WPt4Cu3 (I4/mmm)

The starting structure is a calculated one from the Alexandria database (agm006066425).

Our DFT code relaxed the cell in r2SCAN, with our DFT code's soft PAW datasets, plane waves to 500 eV, Gaussian smearing of 0.1 eV. That geometry also served for the hybrid HSE06 (our DFT code). A copy was also relaxed with PBEsol (our DFT code) and the machine-learned potential PET-OMat-S.

Computing times, on virtual CPUs of a shared AMD EPYC server
Method | k-points | One run
r2SCAN (our DFT code) | 9×9×9 | 74 s on 1 CPU
r2SCAN (VASP) | 9×9×9 | not given
PBEsol (our DFT code) | 9×9×9 | 53 s on 1 CPU
r2SCAN+SOC (our DFT code) | 9×9×9 | 90 s on 2 CPUs
HSE06 (our DFT code) | 9×9×9 | 47 s on 16 CPUs
PET-OMat-S | n/a | under 1 s on 1 CPU
One run is the wall time to compute the 8-atom cell from scratch, at fixed geometry with those k-points, plus any analysis of its bands, orbitals and charges, which differs between methods.

HSE06 tends to make a metal's bands too wide and its moments too large, so a GGA is often nearer to measurement. The density of states is a broadened average over interpolated bands, and can be 20% or more from the value at the Fermi level itself.

data_WPt4Cu3
_symmetry_space_group_name_H-M 'I4/mmm'
_symmetry_Int_Tables_number 139
_cell_length_a 3.912
_cell_length_b 3.912
_cell_length_c 14.654
_cell_angle_alpha 90
_cell_angle_beta 90
_cell_angle_gamma 90
loop_
_atom_site_label
_atom_site_fract_x
_atom_site_fract_y
_atom_site_fract_z
Cu1 0 0 0.5
Cu2 0 0 0.2533
W1 0 0 0
Pt1 0 0.5 0.1233

Property | r2SCAN | HSE06 | PBEsol | PET-OMat-S
Formation energy (eV/atom) | −0.201 | n/a | −0.185 | −0.183
Volume per atom (Å³) | 14.02 | n/a | 13.80 | 14.32
Bulk modulus (GPa) | n/a | n/a | 240 | 203
Density of states at E_F (states/eV per atom) | 0.45 | 0.30 | 0.54 | n/a
Shear modulus (GPa) | n/a | n/a | 92 | 75
Debye temperature from elasticity (K) | n/a | n/a | 321 | 291
Highest phonon at Γ (cm⁻¹) | n/a | n/a | 213 | 204

It has no band gap in r2SCAN, and the states at the Fermi level are mainly Pt d and W d. It has none in HSE06 either.

At 0 K, PBEsol finds no imaginary vibration at the zone centre.